Relaxed structures: KHS

In KHS, every K atom was replaced by Na or Rb. Each began in the structure of KHS, and the atoms and the lattice relaxed within its symmetry.

KHS (Cmcm), relaxed in r2SCAN-L (VASP):
{"group": "Cmcm", "cell": {"a": 4.671, "b": 6.905, "c": 8.265}, "sites": [["H", "4c", 0, 0.055, 0.75], ["K", "4b", 0, 0.5, 0], ["S", "4c", 0, 0.1397, 0.25]]}

NaHS (Cmcm), relaxed in HSE06 (VASP):
{"group": "Cmcm", "cell": {"a": 4.217, "b": 6.502, "c": 7.506}, "sites": [["H", "4c", 0, 0.0736, 0.75], ["Na", "4b", 0, 0.5, 0], ["S", "4c", 0, 0.1332, 0.25]]}

NaHS (Cmcm), relaxed in PBEsol (Quantum ESPRESSO):
{"group": "Cmcm", "cell": {"a": 4.162, "b": 6.314, "c": 7.493}, "sites": [["H", "4c", 0, 0.0822, 0.75], ["Na", "4b", 0, 0.5, 0], ["S", "4c", 0, 0.1348, 0.25]]}

NaHS (Cmcm), relaxed in r2SCAN (VASP):
{"group": "Cmcm", "cell": {"a": 4.199, "b": 6.432, "c": 7.414}, "sites": [["H", "4c", 0, 0.0709, 0.75], ["Na", "4b", 0, 0.5, 0], ["S", "4c", 0, 0.1385, 0.25]]}

NaHS (Cmcm), relaxed in r2SCAN-L (VASP):
{"group": "Cmcm", "cell": {"a": 4.16, "b": 6.354, "c": 7.398}, "sites": [["H", "4c", 0, 0.0734, 0.75], ["Na", "4b", 0, 0.5, 0], ["S", "4c", 0, 0.1383, 0.25]]}

RbHS (Cmcm), relaxed in r2SCAN-L (VASP):
{"group": "Cmcm", "cell": {"a": 4.906, "b": 7.155, "c": 8.639}, "sites": [["H", "4c", 0, 0.0493, 0.75], ["Rb", "4b", 0, 0.5, 0], ["S", "4c", 0, 0.1384, 0.25]]}

RbHS (Cmcm), held on the lattice of KHS, relaxed in HSE06 (VASP):
{"group": "Cmcm", "cell": {"a": 4.74, "b": 7.036, "c": 8.381}, "sites": [["H", "4c", 0, 0.0532, 0.75], ["Rb", "4b", 0, 0.5, 0], ["S", "4c", 0, 0.1375, 0.25]]}

RbHS (Cmcm), held on the lattice of KHS, relaxed in PBEsol (Quantum ESPRESSO):
{"group": "Cmcm", "cell": {"a": 4.633, "b": 6.751, "c": 8.291}, "sites": [["H", "4c", 0, 0.0681, 0.75], ["Rb", "4b", 0, 0.5, 0], ["S", "4c", 0, 0.1341, 0.25]]}

RbHS (Cmcm), held on the lattice of KHS, relaxed in r2SCAN (VASP):
{"group": "Cmcm", "cell": {"a": 4.709, "b": 6.948, "c": 8.318}, "sites": [["H", "4c", 0, 0.0569, 0.75], ["Rb", "4b", 0, 0.5, 0], ["S", "4c", 0, 0.1367, 0.25]]}

RbHS (Cmcm), held on the lattice of KHS, relaxed in r2SCAN-L (VASP):
{"group": "Cmcm", "cell": {"a": 4.671, "b": 6.905, "c": 8.266}, "sites": [["H", "4c", 0, 0.0573, 0.75], ["Rb", "4b", 0, 0.5, 0], ["S", "4c", 0, 0.1373, 0.25]]}
